Computed properties of CaLiSn (I4/mmm)

This crystal was built from CaMgBi (I4/mmm) by replacing Mg by Li, then replacing Bi by Sn.

The geometry is from r2SCAN (our DFT code, 500 eV cutoff) under symmetry constraints. Values from the hybrid HSE06 (our DFT code), PBEsol (our DFT code) and the machine-learned potential PET-OMAD-S follow a separate relaxation.

Computing times, on virtual CPUs of a shared AMD EPYC server
Method | k-points | One run
r2SCAN (our DFT code) | 8×8×8 | 42 s on 1 CPU
PBEsol (our DFT code) | 8×8×8 | 29 s on 1 CPU
r2SCAN+SOC (VASP) | 8×8×8 | not given
OFR2 (VASP) | 8×8×8 | not given
HSE06 (our DFT code) | 7×7×7 | 34 s on 6 CPUs
PET-OMAD-S | n/a | 1.1 s on 1 CPU
One run is the wall time to compute the 6-atom cell from scratch, at fixed geometry with those k-points, plus any analysis of its bands, orbitals and charges, which differs between methods.

HSE06 tends to make a metal's bands too wide and its moments too large, so a GGA is often nearer to measurement. The density of states is a broadened average over interpolated bands, and can be 20% or more from the value at the Fermi level itself.

The crystal is tetragonal (I4/mmm). Its primitive cell in extended XYZ format, in Å:
6
Lattice="0 -4.6898 0 -4.6898 0 0 2.3449 -2.3449 -7.1021" pbc="T T T"
Li 0 -2.345 0
Li -2.345 0 0
Ca -2.345 -2.345 -4.713
Ca 0 -4.69 -2.389
Sn -2.345 -2.345 -1.541
Sn 0 -4.69 -5.561

Property | r2SCAN | HSE06 | PBEsol | PET-OMAD-S
Formation energy (eV/atom) | −0.530 | −0.492 | −0.502 | −0.518
Volume per atom (Å³) | 26.03 | 26.13 | 25.30 | 25.07
Bulk modulus (GPa) | n/a | 34 | n/a | 33
Density of states at E_F (states/eV per atom) | 0.49 | 0.36 | 0.64 | n/a
Shear modulus (GPa) | n/a | 21 | n/a | 19
Debye temperature from elasticity (K) | n/a | 275 | n/a | 259
Highest phonon at Γ (cm⁻¹) | 393 | 397 | 399 | 418

It has no band gap in r2SCAN. It has none in HSE06 either.

At 0 K, r2SCAN finds no imaginary vibration at the zone centre.